Relaxed structures: SnGeSe2

In SnGeSe2, one Se atom in 16 (next to 3 Sn) was replaced by Te or I. All runs used one cell of 32 atoms, in which the atoms and the lattice relaxed.

SnGeSe2 (Pmn21), relaxed in rev-vdW-DF2 (VASP):
{"group": "Pmn2_1", "cell": {"a": 4.032, "b": 11.304, "c": 4.464}, "sites": [["Ge", "2a", 0, 0.3776, 0.1217], ["Se", "2a", 0, 0.1078, 0.4751], ["Se", "2a", 0, 0.6008, 0.9983], ["Sn", "2a", 0, 0.8623, 0.4049]]}

Te substituting for Se (next to 3 Sn) in SnGeSe2 (Pmn21), 1 in 16, relaxed in rev-vdW-DF2 (VASP):
32
Lattice="0 -0.0068 9.0008 8.0886 -0.0034 4.5004 0 11.3287 -0.0084" pbc="T T T"
Ge 0 7.044 0.575
Sn 0 1.662 1.729
Te 0 10.034 2.124
Se 2.024 6.775 2.247
Ge 2.027 4.261 2.81
Sn 6.045 9.777 4.017
Sn 2.113 9.768 4.178
Se 2.026 1.213 4.412
Se 6.057 1.235 4.353
Se 0 4.505 4.487
Se 4.052 4.518 4.479
Ge 0 7.026 5.04
Ge 4.051 7.033 5.06
Sn 0 1.557 6.315
Sn 4.055 1.578 6.3
Se 0 10.102 6.622
Se 4.082 10.128 6.639
Se 2.022 6.794 6.725
Se 6.065 6.771 6.748
Ge 2.023 4.273 7.292
Ge 6.062 4.257 7.311
Sn 2.043 9.774 8.518
Sn 5.976 9.764 8.678
Se 2.031 1.232 8.853
Se 6.063 1.209 8.913
Se 0 4.508 8.961
Se 4.037 4.515 8.98
Ge 4.038 7.03 9.561
Sn 4.034 1.575 10.801
Se 4.007 10.125 11.14
Se 6.067 6.79 11.225
Ge 6.066 4.269 11.792

I substituting for Se (next to 3 Sn) in SnGeSe2 (Pmn21), 1 in 16, relaxed in rev-vdW-DF2 (VASP):
32
Lattice="0 0.0192 8.8204 8.0459 0.0096 4.4102 0 11.5549 0.0231" pbc="T T T"
Ge 0 7.107 0.487
Sn 0 1.882 1.648
Se 2.01 6.933 2.201
I 0 10.264 2.152
Ge 2.023 4.404 2.709
Sn 5.974 9.941 4.012
Se 6.031 1.21 4.244
Se 2.015 1.207 4.281
Se 0 4.621 4.413
Se 4.024 4.593 4.404
Sn 2.159 9.976 4.43
Ge 4.038 7.144 4.9
Ge 0 7.165 4.906
Sn 0 1.651 6.2
Sn 4.029 1.664 6.209
Se 0 10.368 6.497
Se 4.098 10.395 6.541
Se 2.02 6.941 6.611
Se 6.036 6.943 6.611
Ge 2.038 4.377 7.077
Ge 6.023 4.413 7.12
Sn 2.072 9.95 8.422
Se 2.014 1.219 8.654
Se 6.031 1.217 8.691
Se 0 4.58 8.776
Se 4.022 4.603 8.814
Sn 5.887 9.985 8.84
Ge 4.008 7.154 9.31
Sn 4.017 1.673 10.619
Se 6.026 6.95 11.022
Se 3.948 10.404 10.951
Ge 6.008 4.387 11.487
